Computed properties of PbSiN2 (P3m1)

The starting structure is that of GaN (P6_3mc), with Ga replaced by equal parts of Pb and Si in one ordered arrangement.

How was it computed?
The geometry is from PBE+D3(BJ) (Quantum ESPRESSO, 80 Ry cutoff) under symmetry constraints. Single-point runs followed with the hybrid HSE06 (VASP) and r2SCAN+D3(BJ) (GPAW). Values from the machine-learned potential MACE-MPA-0+D3(BJ) follow a separate relaxation.

Computing times, on virtual CPUs of a shared Intel Xeon (Granite Rapids) server
Method | k-points | One run
PBE+D3(BJ) (Quantum ESPRESSO) | 11×11×4 | 1.7 min on 1 CPU
r2SCAN+D3(BJ) (GPAW) | 11×11×4 | not given
HSE06 (VASP) | 6×6×2 | not given
MACE-MPA-0+D3(BJ) | n/a | under 1 s on 1 CPU
One run is the wall time to compute the 4-atom cell from scratch, at fixed geometry with those k-points, plus any analysis of its bands, orbitals and charges, which differs between methods.

A machine-learned potential finds that this structure, once disturbed, distorts and gains at least 7 meV per atom. Spin-orbit coupling is left out of the properties listed below, though the crystal holds Pb.

Where are the atoms?
The crystal is trigonal (P3m1). Its primitive cell in POSCAR format:
PbSiN2
1.0
3.1231 0 0
-1.5615 2.7047 0
0 0 7.1233
N Si Pb
2 1 1
Direct
0 0 0.9684
0.6667 0.3333 0.2777
0.6667 0.3333 0.0366
0 0 0.4673

Si has 4 N at 1.72 to 1.87 Å; Pb has 3 N at 2.25 Å.

What does the calculation predict?
Band gap (eV): PBE+D3(BJ) gives 0.79, HSE06 gives 1.35, r2SCAN+D3(BJ) gives 1.03
Formation energy (eV/atom): PBE+D3(BJ) gives −0.159, MACE-MPA-0+D3(BJ) gives −0.273
Volume per atom (Å³): PBE+D3(BJ) gives 15.04, MACE-MPA-0+D3(BJ) gives 15.87
Harmonic-mean hole mass (m_e): PBE+D3(BJ) gives 0.44

In PBE+D3(BJ) the gap is indirect.

What is known of its stability?
At 0 K, MACE-MPA-0+D3(BJ) finds almost no stiffness against one strain.